Relaxed structures: TaNbO5

One point defect at a time was put into TaNbO5: O vacancy (next to 2 Nb and 1 Ta); Nb vacancy. The perfect cell has 28 atoms. Its lattice was held, and the atoms relaxed.

TaNbO5 (Pm), relaxed in LDA (VASP):
{"group": "Pm", "cell": {"a": 3.817, "b": 3.835, "c": 6.745, "beta": 106.3}, "sites": [["Nb", "1a", 0.6359, 0, 0.7878], ["O", "1a", 0.1866, 0, 0.8711], ["O", "1a", 0.4775, 0, 0.4998], ["O", "1a", 0.815, 0, 0.1295], ["O", "1b", 0.3685, 0.5, 0.205], ["O", "1b", 0.6707, 0.5, 0.8035], ["Ta", "1a", 0.3458, 0, 0.2032]]}

A neutral O vacancy (next to 2 Nb and 1 Ta) in TaNbO5 (Pm), 28-atom cell, relaxed in LDA (VASP):
27
Lattice="0 -7.6707 0 1.9667 -3.8354 6.4608 -7.6346 3.8354 0.0503" pbc="T T T"
O -0.976 -3.835 0.826
O -0.941 0 0.832
O -4.759 -3.835 0.862
O -4.758 0 0.91
O -2.816 -5.746 1.326
O -6.675 -1.916 1.276
O -2.816 -1.925 1.326
O -6.675 1.916 1.276
Ta -6.677 -3.835 1.39
Ta -2.862 -3.835 1.37
Ta -6.68 0 1.37
Ta -2.844 0 1.379
O 0.946 -7.671 3.222
O -2.789 -7.671 3.276
O -2.994 -3.835 3.294
O -6.628 0 3.275
Nb 1.028 -7.671 5.129
Nb 0.989 -3.835 5.116
O 0.835 -9.572 5.152
Nb -2.821 -7.671 5.17
O -2.628 -5.767 5.215
O 0.835 -5.77 5.152
Nb -2.792 -3.835 5.154
O -2.628 -1.904 5.215
O -4.735 -7.671 5.642
O -4.701 -3.835 5.672
O -0.895 -3.835 5.685

A neutral Nb vacancy in TaNbO5 (Pm), 28-atom cell, spin-polarized, relaxed in LDA (VASP):
27
Lattice="0 -7.6707 0 1.9667 -3.8354 6.4608 -7.6346 3.8354 0.0503" pbc="T T T"
O -0.892 0 0.672
O -4.58 0 0.759
O -4.72 -3.835 0.887
O -2.688 -5.767 1.251
O -2.688 -1.903 1.251
Ta -2.739 -3.835 1.362
O -6.515 -1.909 1.383
Ta -6.631 0 1.362
O -6.515 1.909 1.383
Ta -6.64 -3.835 1.481
Ta -2.758 0 1.451
O -0.833 -3.835 1.704
O 0.85 -7.671 3.212
O -3.297 -3.835 3.233
O -5.9 0 3.24
O -2.671 -7.671 3.296
O -0.151 -5.07 4.885
O -0.151 -2.601 4.885
Nb 1.36 -3.835 4.962
Nb -3.163 -3.835 5.086
Nb -2.51 -7.671 5.235
O -2.747 -5.717 5.202
O -2.747 -1.954 5.202
O -0.837 -3.835 5.39
O -4.557 -7.671 5.625
O -0.776 -7.671 5.814
O -4.836 -3.835 5.848
